Relaxed structures: Hf2Se3Te

Sheets with different numbers of (100) layers were taken from layered Hf2Se3Te, stacked as in the bulk. Indices refer to the conventional cell of the ordered crystal (Cm). On the hexagonal axes of the simpler crystal in which Se and Te aren't told apart, (100) is of the type {0001}. Each sheet stands free in vacuum, and its atoms and in-plane lattice relaxed.

A sheet of Hf2Se3Te (Cm), 1 layer, relaxed in PBE+D3(BJ) (GPAW):
6
Lattice="6.5349 0 0 0 3.7681 0 0 0 16.4261" pbc="T T F"
Te 5.438 1.884 6.487
Se 2.184 0 6.789
Hf 0.024 0 8.376
Hf 3.243 1.884 8.363
Se 4.371 0 9.904
Se 1.078 1.884 9.926

A sheet of Hf2Se3Te (Cm), 2 layers, relaxed in PBE+D3(BJ) (GPAW):
12
Lattice="6.5196 0 0 0 3.76 0 0 0 22.7025" pbc="T T F"
Te 5.422 1.88 6.469
Se 2.184 0 6.779
Hf 0.025 0 8.356
Hf 3.239 1.88 8.357
Se 4.368 0 9.9
Se 1.069 1.88 9.911
Te 2.179 0 12.792
Se 5.444 1.88 13.061
Hf 6.499 0 14.644
Hf 3.295 1.88 14.666
Se 4.348 0 16.222
Se 1.104 1.88 16.191
